Relaxed structures from a DFT study of interstitial F in BP (F-43m)

They can include metastable forms and reference structures, such as a clean host or a free molecule. Learned potentials proposed many of the starting structures, and made any amorphous part.

A periodic cell (B64FP64, charge +1), relaxed in r2SCAN:
129
Lattice="-9.0723 0 9.0723 0 9.0723 9.0723 -9.0723 9.0723 0" pbc="T T T"
B -6.821 9.02 2.328
B -9.122 11.328 2.324
P -3.392 3.405 3.378
P -5.667 5.681 3.377
P -7.974 7.888 3.439
P -10.253 10.17 3.437
B -6.797 2.275 4.524
B -2.268 2.276 4.522
B -4.517 4.557 4.498
B -6.798 6.801 4.525
B -6.809 11.337 4.543
B -9.091 9.053 4.559
P -5.644 3.427 5.618
P -7.939 5.694 5.63
P -12.446 10.207 5.627
P -3.392 5.681 5.651
P -10.222 7.921 5.686
P -5.672 7.943 5.657
P -7.944 10.2 5.671
P -10.201 12.472 5.657
B -4.449 2.307 6.708
B -6.767 4.617 6.713
B -6.8 0.029 6.814
B -9.043 2.268 6.816
B -2.251 4.549 6.781
B -9.068 6.798 6.8
B -4.525 6.82 6.782
B -11.345 9.077 6.798
B -6.806 9.07 6.798
B -9.075 11.34 6.798
B -4.538 11.335 6.805
B -6.809 13.607 6.804
P -7.891 3.533 7.814
P -14.605 10.256 7.808
P -10.204 5.665 7.935
P -5.656 5.697 7.912
P -12.478 7.94 7.934
P -7.94 7.938 7.932
P -3.404 7.936 7.933
P -10.206 10.205 7.932
P -5.674 10.202 7.935
P -12.446 12.489 7.91
P -7.941 12.47 7.936
P -10.208 14.741 7.933
B -6.527 2.541 8.765
B -4.52 4.551 9.039
B -9.043 4.537 9.06
B -11.337 6.808 9.063
B -6.8 6.808 9.06
B -2.316 6.756 9.059
B -13.606 9.103 9.057
B -9.072 9.073 9.066
B -4.539 9.068 9.066
B -11.336 11.345 9.059
B -6.807 11.338 9.067
B -2.278 11.332 9.075
B -9.077 13.605 9.065
B -4.539 13.607 9.073
B -6.814 15.868 9.074
B -9.214 18.004 9.144
F -16.595 10.591 9.23
P -10.197 3.385 10.187
P -12.471 5.675 10.191
P -7.935 5.679 10.198
P -10.204 7.94 10.199
P -5.672 7.935 10.201
P -14.761 7.95 10.184
P -12.464 10.21 10.197
P -7.939 10.205 10.202
P -3.413 10.196 10.208
P -14.705 12.513 10.199
P -10.208 12.472 10.2
P -5.674 12.47 10.202
P -12.493 14.723 10.197
P -7.948 14.731 10.207
P -10.315 16.9 10.237
P -17.333 9.888 10.532
B -11.326 4.538 11.323
B -6.816 4.532 11.327
B -13.608 6.821 11.321
B -9.069 6.81 11.335
B -4.553 6.787 11.332
B -11.335 9.076 11.335
B -6.804 9.072 11.333
B -13.614 11.328 11.325
B -9.073 11.34 11.333
B -4.538 11.34 11.334
B -11.358 13.59 11.333
B -6.805 13.607 11.335
B -2.311 9.041 11.353
B -9.104 15.831 11.355
P -10.2 5.673 12.464
P -12.473 7.946 12.464
P -7.934 7.942 12.472
P -14.755 10.209 12.478
P -10.203 10.209 12.472
P -5.671 10.205 12.468
P -17.009 12.464 12.478
P -12.483 12.46 12.475
P -7.94 12.472 12.468
P -14.754 14.734 12.476
P -10.23 14.707 12.487
P -12.507 16.986 12.485
B -9.071 4.539 13.602
B -11.332 6.814 13.596
B -6.809 6.805 13.61
B -13.608 9.075 13.602
B -9.068 9.076 13.606
B -4.546 9.07 13.608
B -11.34 11.334 13.61
B -13.616 13.6 13.606
B -9.076 13.595 13.61
B -11.353 15.863 13.613
P -10.201 7.945 14.74
P -12.473 10.205 14.745
P -7.929 10.214 14.736
P -14.744 12.472 14.747
P -17.01 14.745 14.744
P -12.483 14.733 14.746
P -10.206 12.461 14.753
P -14.751 17.011 14.75
B -9.072 6.814 15.88
B -11.331 9.073 15.881
B -11.342 13.601 15.879
B -13.615 15.875 15.879
P -10.203 10.197 17.044
P -12.479 12.471 17.011
P -14.745 14.738 17.011
P -17.019 17.015 17.041

A periodic cell (B64FP64, charge +1), relaxed in r2SCAN:
129
Lattice="-9.0723 0 9.0723 0 9.0723 9.0723 -9.0723 9.0723 0" pbc="T T T"
B -2.275 2.271 0.003
B -4.54 4.538 0.002
B -6.808 6.806 0.002
B -2.255 0.047 2.3
B -4.54 2.273 2.272
B -2.272 4.54 2.269
B -9.053 6.823 2.281
B -4.543 6.804 2.268
P -3.408 3.411 3.402
P -5.678 5.674 3.4
P -7.932 7.958 3.414
P -10.194 10.244 3.423
B -4.549 4.534 4.531
B -6.811 6.804 4.535
B -2.276 6.798 4.534
B -9.068 9.089 4.55
B -4.541 9.067 4.535
B -4.55 0.052 4.586
B -2.273 2.29 4.551
B -11.334 6.834 4.573
P -5.7 3.393 5.64
P -7.992 5.676 5.626
P -3.413 5.667 5.665
P -5.676 7.939 5.672
P -10.199 7.962 5.694
P -12.481 10.234 5.689
P -7.933 10.22 5.679
P -10.204 12.492 5.681
B -6.913 4.502 6.705
B -4.569 2.259 6.79
B -2.28 4.551 6.813
B -13.613 6.81 6.81
B -9.078 6.807 6.811
B -4.559 6.769 6.802
B -0.005 6.801 6.805
B -2.287 9.049 6.808
B -11.347 9.087 6.819
B -6.803 9.072 6.811
B -9.073 11.349 6.813
B -4.541 11.339 6.807
B -6.804 13.612 6.807
P -5.818 5.613 7.785
P -7.988 3.383 7.91
P -10.215 5.674 7.938
P -12.479 7.944 7.943
P -7.935 7.94 7.944
P -14.764 10.19 7.929
P -10.206 10.217 7.947
P -5.669 10.207 7.944
P -12.48 12.442 7.902
P -7.935 12.481 7.943
P -3.422 7.919 7.961
P -10.202 14.746 7.956
B -4.839 4.274 8.795
B -6.878 2.208 9.041
B -9.073 0.014 9.065
B -9.084 4.532 9.065
B -11.345 6.805 9.074
B -6.8 6.773 9.058
B -13.619 9.07 9.07
B -9.074 9.071 9.077
B -4.533 9.074 9.082
B -11.353 11.342 9.08
B -6.804 11.339 9.075
B -9.068 13.611 9.079
B -11.264 15.938 9.104
F -4.349 5.38 9.668
P -10.213 3.409 10.206
P -12.48 5.675 10.207
P -7.94 5.666 10.195
P -14.748 7.941 10.207
P -10.209 7.937 10.206
P -5.641 7.93 10.211
P -17.04 10.195 10.209
P -12.482 10.203 10.203
P -7.936 10.204 10.206
P -3.404 10.218 10.213
P -14.841 12.371 10.173
P -10.204 12.482 10.202
P -5.674 12.478 10.207
P -7.938 14.751 10.21
P -10.162 17.075 10.239
P -12.149 15.055 10.532
B -9.069 2.288 11.344
B -6.789 4.543 11.316
B -9.071 6.798 11.334
B -15.879 9.078 11.339
B -11.348 9.067 11.337
B -6.8 9.057 11.338
B -13.619 11.335 11.321
B -9.08 11.334 11.337
B -6.809 13.609 11.34
B -11.301 13.604 11.379
B -13.536 16.006 11.481
P -10.208 5.674 12.472
P -12.48 7.937 12.472
P -7.941 7.933 12.469
P -14.745 10.211 12.476
P -10.216 10.202 12.468
P -5.678 10.211 12.47
P -16.998 12.494 12.475
P -12.493 12.485 12.47
P -7.953 12.477 12.463
P -14.709 14.754 12.473
P -10.188 14.78 12.506
P -12.45 17.122 12.578
B -9.07 4.545 13.61
B -6.799 6.804 13.601
B -9.084 9.062 13.603
B -15.873 11.349 13.61
B -11.356 11.333 13.597
B -6.827 11.329 13.591
B -13.605 13.614 13.616
B -9.097 13.601 13.597
P -10.218 7.93 14.742
P -12.486 10.203 14.744
P -7.956 10.199 14.732
P -14.741 12.481 14.746
P -10.234 12.474 14.732
P -17.007 14.748 14.742
P -14.749 17.015 14.747
P -12.477 14.754 14.752
B -6.822 9.063 15.87
B -9.109 11.321 15.858
B -11.349 13.61 15.879
P -10.233 10.2 17.007
P -12.482 12.477 17.011
P -14.745 14.748 17.013
P -17.019 17.009 17.011

A periodic cell (B27FP27, charge +1), relaxed in r2SCAN:
55
Lattice="-6.8043 0 6.8043 0 6.8043 6.8043 -6.8043 6.8043 0" pbc="T T T"
B -2.279 2.279 0.007
B -2.274 0.022 2.263
B -4.546 2.286 2.265
B -0.007 2.279 2.273
B -2.278 4.544 2.273
B -4.629 6.724 2.317
P -3.415 3.414 3.396
P -5.748 5.628 3.422
P -7.95 7.953 3.397
B -4.535 0.023 4.531
B -2.273 2.289 4.531
B -4.564 4.525 4.545
B -6.856 6.802 4.559
B -2.273 6.787 4.57
B -4.626 9.047 4.629
P -7.929 10.243 5.627
P -5.691 3.396 5.676
P -7.983 5.668 5.681
P -3.438 5.68 5.664
P -5.743 7.934 5.715
P -10.209 7.962 5.659
B -2.232 4.637 6.72
B -6.785 0.042 6.797
B -6.823 4.543 6.811
B -11.337 4.563 6.798
B -9.094 6.841 6.82
B -4.562 6.813 6.825
B -11.314 9.101 6.809
B -6.796 9.121 6.781
P -10.169 10.367 7.789
P -7.949 3.41 7.939
P -5.689 5.674 7.945
P -7.881 7.974 7.867
P -3.415 7.953 7.934
P -5.662 10.233 7.92
P -7.931 12.529 7.909
P -10.214 5.687 7.958
P -12.46 7.966 7.958
B -8.806 9.392 8.768
B -6.805 11.374 9.037
B -4.513 4.548 9.061
B -6.816 6.837 9.073
F -9.894 8.673 9.451
P -7.951 5.686 10.188
P -5.674 7.956 10.196
P -12.463 10.198 10.19
P -7.891 10.282 10.188
P -10.211 12.496 10.191
P -10.523 7.632 10.53
B -6.785 4.561 11.32
B -6.816 9.081 11.325
B -9.102 11.342 11.327
P -7.954 7.966 12.467
P -10.219 10.194 12.471
P -12.468 12.503 12.459

A periodic cell (B64FP64, charge +1), relaxed in r2SCAN:
129
Lattice="-9.0723 0 9.0723 0 9.0723 9.0723 -9.0723 9.0723 0" pbc="T T T"
B -0.002 0.001 -0.001
B -2.268 0.003 2.264
B -2.298 4.501 2.282
B -9.071 6.807 2.265
B -4.582 6.779 2.292
B -6.806 9.075 2.267
P -3.424 3.376 3.416
P -5.706 5.651 3.421
P -7.939 7.939 3.4
P -10.208 10.208 3.398
B -4.532 0.002 4.536
B -4.55 4.527 4.545
B -11.336 6.808 4.533
B -6.821 6.806 4.547
B -9.066 9.082 4.527
B -11.341 11.338 4.537
B -2.296 6.79 4.57
B -4.567 9.081 4.557
P -7.916 10.235 5.625
P -10.207 12.52 5.623
P -5.679 3.394 5.677
P -7.952 5.669 5.681
P -3.423 5.656 5.694
P -10.2 7.947 5.662
P -5.672 7.944 5.662
P -12.471 10.203 5.677
B -9.027 11.448 6.696
B -11.341 4.542 6.808
B -6.812 4.536 6.81
B -13.591 6.815 6.81
B -9.082 6.825 6.816
B -4.549 6.811 6.81
B -15.876 9.069 6.808
B -11.305 9.085 6.809
B -6.761 9.107 6.753
B -2.272 9.075 6.804
B -13.609 11.335 6.809
B -11.339 13.607 6.805
P -10.147 10.364 7.782
P -7.939 3.395 7.94
P -5.674 5.669 7.941
P -3.403 7.939 7.936
P -7.86 7.965 7.86
P -14.744 10.204 7.941
P -5.646 10.225 7.919
P -12.471 12.467 7.94
P -7.917 12.518 7.909
P -10.208 14.746 7.935
P -10.211 5.668 7.966
P -12.458 7.942 7.971
B -8.803 9.371 8.771
B -6.766 11.386 9.039
B -9.077 4.526 9.076
B -4.531 4.537 9.07
B -11.441 6.687 9.132
B -6.803 6.825 9.07
B -2.267 6.808 9.069
B -13.614 9.065 9.08
B -4.532 9.08 9.064
B -15.877 11.337 9.076
B -11.305 11.336 9.06
B -2.273 11.341 9.07
B -9.066 13.618 9.062
B -4.571 13.584 9.064
F -9.928 8.664 9.438
P -10.215 3.395 10.211
P -12.564 5.586 10.238
P -7.945 5.67 10.192
P -14.752 7.931 10.213
P -5.66 7.943 10.2
P -17.014 10.205 10.207
P -12.459 10.175 10.201
P -3.403 10.208 10.205
P -7.867 10.278 10.183
P -14.734 12.473 10.198
P -10.2 12.483 10.197
P -5.675 12.477 10.2
P -12.471 14.744 10.201
P -7.938 14.744 10.204
P -10.207 17.012 10.205
P -10.522 7.604 10.542
B -9.074 2.27 11.339
B -6.797 4.545 11.329
B -4.529 6.808 11.336
B -6.804 9.072 11.32
B -13.59 11.336 11.33
B -9.084 11.329 11.321
B -4.55 11.333 11.334
B -11.336 13.613 11.336
B -6.821 13.596 11.338
B -9.07 6.758 11.386
B -11.435 9.017 11.452
P -10.247 5.638 12.505
P -7.946 7.951 12.475
P -14.737 10.21 12.462
P -10.211 10.179 12.477
P -5.676 10.201 12.474
P -17.009 12.488 12.457
P -12.466 12.476 12.466
P -7.952 12.463 12.475
P -10.202 14.745 12.472
P -14.738 14.751 12.467
P -12.471 17.015 12.473
P -12.559 7.907 12.553
B -9.065 4.552 13.592
B -6.798 6.816 13.6
B -9.076 9.069 13.619
B -11.341 11.338 13.603
B -6.811 11.334 13.609
B -15.858 11.364 13.578
B -13.598 13.619 13.599
B -9.079 13.607 13.61
P -10.215 7.934 14.749
P -12.476 10.205 14.738
P -7.938 10.204 14.749
P -14.731 12.489 14.727
P -10.207 12.473 14.744
P -17.009 14.76 14.729
P -12.467 14.751 14.742
P -14.735 17.018 14.745
B -9.073 6.806 15.874
B -9.077 11.339 15.879
B -13.595 11.356 15.86
B -15.859 13.638 15.853
P -10.209 10.206 17.013
P -12.477 12.478 17.011
P -14.738 14.753 17.006
P -17.014 17.01 17.012
B -15.878 15.878 18.142

A periodic cell (B27FP27, atomic moments summing to 0.5 μB), relaxed in r2SCAN:
55
Lattice="-6.8043 0 6.8043 0 6.8043 6.8043 -6.8043 6.8043 0" pbc="T T T"
B -2.276 4.5 2.285
P -5.599 5.674 3.31
P -7.907 7.997 3.293
P -3.409 3.368 3.4
B -6.557 7.031 4.27
B -4.545 4.53 4.522
B -9.049 9.036 4.52
F -7.376 6.279 5.119
P -5.689 3.392 5.65
P -3.396 5.655 5.638
P -5.58 8.001 5.613
P -7.931 10.186 5.639
P -10.187 7.892 5.651
P -8.396 5.185 6.108
B -4.52 2.255 6.768
B -2.259 4.521 6.779
B -4.54 6.782 6.768
B -6.803 9.041 6.766
B -2.276 9.027 6.802
B -4.559 11.306 6.803
B -6.811 4.445 6.867
B -9.144 6.767 6.875
P -5.684 5.652 7.899
P -12.458 7.931 7.896
P -7.934 7.896 7.899
P -3.407 7.898 7.921
P -10.192 10.192 7.905
P -5.687 10.172 7.922
P -7.928 12.458 7.91
P -7.945 3.346 7.953
P -10.244 5.634 7.961
B -6.779 2.283 9.026
B -4.518 4.54 9.039
B -11.311 6.801 9.034
B -9.045 9.06 9.043
B -6.803 6.78 9.054
B -4.541 9.041 9.063
B -6.798 11.339 9.062
B -9.047 13.59 9.059
P -7.935 5.644 10.186
P -10.182 7.93 10.168
P -5.671 7.91 10.189
P -12.455 10.21 10.164
P -7.93 10.197 10.195
P -10.19 12.459 10.194
B -9.064 6.788 11.318
B -11.303 9.087 11.292
B -6.805 9.051 11.327
B -9.139 11.249 11.322
B -13.599 11.32 11.32
B -11.334 13.582 11.328
P -7.937 7.915 12.454
P -10.237 10.152 12.461
P -12.471 12.449 12.452
B -13.598 13.59 13.589

A periodic cell (B27FP27, charge +1), relaxed in HSE06:
55
Lattice="-6.8043 0 6.8043 0 6.8043 6.8043 -6.8043 6.8043 0" pbc="T T T"
F -6.496 7.143 0.981
B -4.525 2.279 2.263
P -3.392 3.411 3.382
P -5.66 5.721 3.365
P -7.886 7.95 3.366
B -4.535 0.017 4.539
B -6.788 2.269 4.538
B -2.249 2.259 4.501
B -9.049 4.559 4.549
B -4.545 4.553 4.5
B -6.778 6.83 4.532
B -0.012 4.548 4.556
B -2.261 6.79 4.551
P -5.672 3.43 5.649
P -10.176 7.936 5.649
P -7.911 5.696 5.66
P -3.428 5.664 5.652
P -5.651 7.957 5.67
P -7.944 10.182 5.654
B -0.267 6.538 6.588
B -4.516 2.286 6.743
B -9.04 2.276 6.829
B -2.37 4.435 6.757
B -11.331 4.567 6.829
B -6.782 4.564 6.805
B -9.044 6.825 6.805
B -4.526 6.816 6.808
B -6.793 9.082 6.808
P -7.895 3.431 7.939
P -10.175 5.71 7.939
P -5.655 5.691 7.94
P -3.39 7.949 7.929
P -7.918 7.952 7.94
P -5.659 10.217 7.929
P -8.097 12.314 7.893
P -10.222 10.192 7.99
P -12.126 8.286 8.212
B -2.251 6.808 9.047
B -6.802 11.356 9.044
B -9.055 4.551 9.076
B -6.79 6.818 9.082
B -9.032 9.082 9.105
B -11.331 11.383 9.107
B -11.214 6.868 9.15
B -13.538 9.204 9.155
P -7.925 5.682 10.204
P -5.656 7.952 10.199
P -7.908 10.232 10.211
P -10.179 12.505 10.213
P -10.127 7.968 10.279
P -12.444 10.29 10.283
B -11.306 9.107 11.383
P -7.966 7.946 12.434
P -12.463 12.45 12.44
P -10.173 10.238 12.504

A periodic cell (B27FP27, net moment 1 μB), relaxed in HSE06:
55
Lattice="-6.8043 0 6.8043 0 6.8043 6.8043 -6.8043 6.8043 0" pbc="T T T"
F -6.458 7.18 0.966
B -4.526 2.277 2.26
P -3.393 3.41 3.385
P -5.663 5.704 3.367
P -7.904 7.947 3.368
B -4.533 0.011 4.535
B -6.794 2.27 4.533
B -2.257 2.254 4.51
B -4.551 4.546 4.509
B -9.053 4.554 4.54
B -6.788 6.82 4.528
B -2.259 6.802 4.551
B -6.805 11.352 4.556
P -3.418 5.662 5.65
P -5.67 3.414 5.652
P -7.92 5.688 5.662
P -10.193 7.94 5.652
P -5.657 7.951 5.664
P -7.945 10.192 5.651
B -0.226 6.577 6.619
B -4.505 2.299 6.75
B -9.042 2.273 6.824
B -2.348 4.454 6.767
B -11.333 4.564 6.823
B -6.787 4.552 6.805
B -9.056 6.821 6.805
B -4.528 6.811 6.801
B -6.797 9.079 6.801
P -7.899 3.418 7.947
P -10.19 5.707 7.946
P -5.656 5.685 7.936
P -3.391 7.943 7.926
P -7.924 7.952 7.935
P -10.221 10.192 7.947
P -5.664 10.216 7.926
P -8.072 12.336 7.876
P -12.016 8.399 8.351
B -2.251 6.801 9.043
B -6.807 11.355 9.042
B -9.057 4.549 9.071
B -4.525 4.565 9.091
B -6.795 6.813 9.076
B -9.044 9.084 9.089
B -11.231 6.837 9.166
B -13.572 9.188 9.17
P -7.928 5.68 10.205
P -5.659 7.948 10.195
P -7.915 10.224 10.199
P -10.187 12.498 10.2
P -10.138 7.958 10.268
P -12.454 10.278 10.271
B -11.312 9.1 11.379
P -7.96 7.944 12.434
P -12.465 12.455 12.44
P -10.177 10.233 12.496

A periodic cell (B27FP27, charge -1), relaxed in HSE06:
55
Lattice="-6.8043 0 6.8043 0 6.8043 6.8043 -6.8043 6.8043 0" pbc="T T T"
B -0.01 0.006 0.016
B -2.26 2.26 0.015
B -4.538 4.536 0.07
B -2.252 0.016 2.259
B -0.018 2.249 2.259
B -4.537 2.267 2.276
B -6.807 4.535 2.276
B -2.268 4.536 2.274
B -4.538 6.805 2.276
P -3.401 3.4 3.402
P -5.673 5.67 3.401
P -7.94 7.937 3.392
B -4.535 0.06 4.546
B -6.806 2.267 4.543
B -9.013 4.538 4.546
B -4.537 4.535 4.544
B -0.065 4.533 4.546
B -6.806 6.806 4.544
B -2.269 6.804 4.542
B -4.54 9.012 4.545
B -9.071 9.069 4.545
P -5.671 3.401 5.671
P -7.924 5.671 5.67
P -3.402 5.67 5.671
P -5.671 7.924 5.669
P -10.207 7.952 5.668
P -7.956 10.206 5.671
B -6.806 4.536 6.814
B -9.075 6.801 6.811
B -4.538 6.804 6.814
B -11.341 9.07 6.814
B -6.803 9.074 6.81
B -9.074 11.339 6.816
P -7.94 3.392 7.935
P -5.67 5.666 7.928
P -12.485 7.935 7.934
P -7.938 7.938 7.941
P -3.394 7.94 7.934
P -10.21 10.207 7.928
P -7.938 12.483 7.935
P -10.208 5.669 7.952
P -5.671 10.207 7.952
B -4.538 4.535 9.023
B -6.801 6.798 9.086
B -9.078 9.076 9.085
P -7.952 5.667 10.206
P -10.21 7.927 10.207
P -5.669 7.949 10.207
P -12.517 10.166 10.171
P -7.929 10.207 10.207
P -10.169 12.512 10.172
F -11.346 11.346 11.311
P -7.939 7.936 12.482
P -10.18 10.178 12.505
P -12.505 12.5 12.504

A periodic cell (B27FP27, charge +1), relaxed in DD-RSH-CAM:
55
Lattice="-6.8043 0 6.8043 0 6.8043 6.8043 -6.8043 6.8043 0" pbc="T T T"
F -6.48 7.158 0.967
B -2.248 0.005 2.242
B -4.522 2.281 2.263
P -3.391 3.412 3.382
P -5.659 5.718 3.369
P -7.888 7.951 3.37
B -4.534 0.019 4.536
B -6.786 2.268 4.534
B -2.253 2.261 4.505
B -4.544 4.549 4.505
B -9.047 4.561 4.547
B -6.78 6.828 4.532
B -0.009 4.547 4.557
B -2.261 6.792 4.551
P -5.675 3.428 5.651
P -7.912 5.696 5.661
P -3.428 5.665 5.652
P -10.178 7.933 5.651
P -5.654 7.954 5.67
P -7.943 10.182 5.654
B -0.258 6.548 6.594
B -4.521 2.28 6.748
B -9.042 2.276 6.829
B -2.37 4.435 6.758
B -11.33 4.563 6.829
B -6.784 4.564 6.808
B -9.045 6.822 6.808
B -4.525 6.817 6.808
B -6.791 9.083 6.807
P -7.896 3.429 7.94
P -10.179 5.708 7.939
P -5.655 5.693 7.939
P -3.389 7.948 7.931
P -7.917 7.953 7.938
P -5.66 10.217 7.931
P -8.094 12.316 7.889
P -10.223 10.191 7.99
P -12.142 8.27 8.211
B -6.801 11.358 9.044
B -9.055 4.551 9.076
B -4.528 4.58 9.105
B -6.793 6.816 9.081
B -9.03 9.081 9.103
B -11.213 6.867 9.154
B -13.54 9.205 9.159
P -7.926 5.68 10.204
P -5.656 7.952 10.193
P -7.909 10.233 10.209
P -10.178 12.505 10.211
P -10.128 7.972 10.278
P -12.441 10.289 10.282
B -11.308 9.105 11.387
P -7.966 7.949 12.433
P -12.46 12.452 12.439
P -10.171 10.239 12.499

A periodic cell (B27FP27, net moment 1 μB), relaxed in DD-RSH-CAM:
55
Lattice="-6.8043 0 6.8043 0 6.8043 6.8043 -6.8043 6.8043 0" pbc="T T T"
F -6.446 7.191 0.951
B -4.527 2.276 2.261
P -3.394 3.409 3.384
P -5.663 5.703 3.369
P -7.906 7.946 3.37
B -4.53 0.01 4.532
B -6.794 2.273 4.532
B -2.259 2.254 4.511
B -4.551 4.544 4.51
B -9.054 4.553 4.541
B -6.788 6.821 4.528
B -2.259 6.801 4.553
B -6.806 11.353 4.559
P -5.671 3.414 5.654
P -7.92 5.688 5.66
P -3.421 5.663 5.651
P -10.194 7.938 5.654
P -5.657 7.951 5.665
P -7.944 10.188 5.652
B -0.214 6.589 6.629
B -9.042 2.275 6.823
B -4.505 2.299 6.754
B -2.344 4.457 6.766
B -11.331 4.563 6.823
B -6.789 4.551 6.806
B -9.057 6.819 6.805
B -4.53 6.811 6.803
B -6.797 9.077 6.803
P -7.899 3.417 7.948
P -10.191 5.707 7.947
P -5.658 5.683 7.935
P -7.926 7.95 7.935
P -3.392 7.945 7.924
P -10.218 10.195 7.947
P -5.662 10.215 7.924
P -8.069 12.34 7.875
P -12.029 8.386 8.347
B -2.251 6.804 9.042
B -6.804 11.354 9.04
B -9.058 4.549 9.071
B -4.527 4.564 9.091
B -6.794 6.814 9.074
B -9.045 9.082 9.088
B -11.232 6.835 9.169
B -13.574 9.186 9.174
P -7.926 5.681 10.203
P -5.66 7.948 10.195
P -7.917 10.227 10.196
P -10.184 12.495 10.197
P -10.137 7.957 10.268
P -12.455 10.279 10.272
B -11.315 9.098 11.377
P -7.959 7.945 12.434
P -12.463 12.458 12.439
P -10.179 10.232 12.494

A periodic cell (B27FP27, charge -1), relaxed in DD-RSH-CAM:
55
Lattice="-6.8043 0 6.8043 0 6.8043 6.8043 -6.8043 6.8043 0" pbc="T T T"
B -2.266 2.263 0.011
B -6.81 6.806 0.011
B -4.538 4.535 0.068
B -2.257 0.009 2.265
B -4.539 2.265 2.275
B -0.013 2.257 2.264
B -6.806 4.534 2.275
B -2.268 4.537 2.276
B -4.536 6.805 2.275
P -3.404 3.4 3.399
P -5.672 5.671 3.401
P -7.939 7.938 3.391
B -4.536 0.059 4.546
B -6.806 2.266 4.541
B -9.013 4.537 4.545
B -4.538 4.535 4.544
B -0.062 4.534 4.546
B -6.807 6.804 4.546
B -2.268 6.805 4.542
B -4.539 9.013 4.547
B -9.074 9.07 4.545
P -5.673 3.399 5.67
P -7.925 5.668 5.67
P -3.403 5.671 5.671
P -5.672 7.924 5.668
P -10.209 7.951 5.669
P -7.954 10.205 5.668
B -6.805 4.537 6.815
B -9.077 6.8 6.81
B -4.539 6.805 6.814
B -11.34 9.071 6.814
B -6.803 9.075 6.811
B -9.073 11.338 6.813
P -7.942 3.391 7.934
P -5.669 5.668 7.928
P -12.486 7.935 7.935
P -7.94 7.937 7.939
P -3.393 7.938 7.936
P -10.21 10.209 7.928
P -7.938 12.483 7.935
P -10.209 5.667 7.951
P -5.67 10.207 7.952
B -4.538 4.535 9.022
B -6.801 6.8 9.085
B -9.078 9.076 9.086
P -7.95 5.667 10.208
P -10.211 7.927 10.209
P -5.668 7.947 10.208
P -12.509 10.172 10.177
P -7.928 10.208 10.207
P -10.175 12.506 10.177
F -11.344 11.344 11.313
P -7.939 7.938 12.483
P -10.183 10.184 12.501
P -12.498 12.496 12.5

A periodic cell (B27FP27, net moment 1 μB), relaxed in HSE06:
55
Lattice="-6.8043 0 6.8043 0 6.8043 6.8043 -6.8043 6.8043 0" pbc="T T T"
B -2.237 0.031 2.214
B -0.08 2.186 2.231
B -4.519 2.284 2.269
B -6.788 4.553 2.268
P -3.388 3.417 3.399
P -5.655 5.683 3.399
P -7.952 7.924 3.411
P -9.748 6.131 3.815
B -6.789 2.281 4.535
B -4.527 4.545 4.539
B -2.257 2.297 4.554
B -8.963 4.569 4.63
B -6.776 6.815 4.553
B -11.304 6.919 4.634
P -5.66 3.412 5.669
P -7.87 5.69 5.732
P -3.391 5.68 5.658
P -10.185 8.01 5.735
P -5.647 7.956 5.663
P -7.919 10.23 5.664
B -6.796 4.534 6.819
B -2.265 4.547 6.803
B -11.324 4.552 6.796
B -9.044 6.832 6.843
B -4.526 6.806 6.801
B -11.341 9.084 6.825
B -6.785 9.091 6.808
P -7.954 3.394 7.918
P -10.193 5.683 7.932
P -5.692 5.676 7.898
P -12.481 7.924 7.919
P -3.402 7.95 7.92
P -10.196 10.187 7.903
P -5.652 10.224 7.93
P -7.925 12.476 7.92
P -7.909 7.965 7.96
B -4.763 4.309 8.887
B -9.064 4.543 9.069
B -11.333 6.811 9.069
B -6.774 6.81 9.092
B -9.065 9.1 9.092
F -10.994 11.716 10.039
P -12.609 10.068 10.144
P -7.927 5.675 10.194
P -10.2 7.947 10.194
P -5.631 7.954 10.215
P -7.922 10.243 10.214
B -6.787 4.533 11.311
B -9.062 6.813 11.332
B -11.343 9.087 11.31
P -10.199 10.24 12.439
P -12.441 12.483 12.44
P -7.93 7.946 12.457
B -6.793 6.79 13.582
B -9.087 9.083 13.581

A periodic cell (B27FP27, net moment 1 μB), relaxed in DD-RSH-CAM:
55
Lattice="-6.8043 0 6.8043 0 6.8043 6.8043 -6.8043 6.8043 0" pbc="T T T"
B -2.237 0.031 2.218
B -0.076 2.189 2.23
B -4.521 2.283 2.27
B -6.789 4.551 2.269
P -3.389 3.415 3.399
P -5.657 5.682 3.398
P -7.95 7.927 3.41
P -9.761 6.118 3.811
B -6.79 2.281 4.535
B -4.526 4.546 4.538
B -2.259 2.296 4.554
B -8.964 4.567 4.633
B -6.777 6.814 4.552
B -11.306 6.918 4.638
P -5.658 3.413 5.667
P -7.869 5.689 5.732
P -3.392 5.68 5.659
P -10.187 8.011 5.736
P -5.649 7.958 5.66
P -7.916 10.227 5.661
B -6.795 4.533 6.821
B -2.262 4.546 6.801
B -11.324 4.553 6.796
B -9.047 6.83 6.841
B -4.526 6.809 6.8
B -11.342 9.085 6.827
B -6.786 9.09 6.809
P -7.957 3.395 7.919
P -10.194 5.683 7.933
P -5.691 5.677 7.898
P -12.48 7.92 7.92
P -3.402 7.95 7.922
P -10.195 10.19 7.903
P -5.652 10.224 7.928
P -7.926 12.475 7.922
P -7.911 7.964 7.958
B -4.751 4.321 8.898
B -9.066 4.543 9.071
B -11.333 6.809 9.071
B -6.774 6.811 9.091
B -9.063 9.1 9.091
F -10.982 11.727 10.023
P -12.605 10.072 10.143
P -7.928 5.677 10.192
P -10.198 7.946 10.192
P -5.631 7.953 10.216
P -7.923 10.243 10.216
B -6.787 4.536 11.31
B -9.063 6.812 11.333
B -11.341 9.086 11.309
P -10.2 10.239 12.441
P -12.442 12.482 12.442
P -7.93 7.945 12.457
B -6.795 6.79 13.583
B -9.087 9.08 13.582
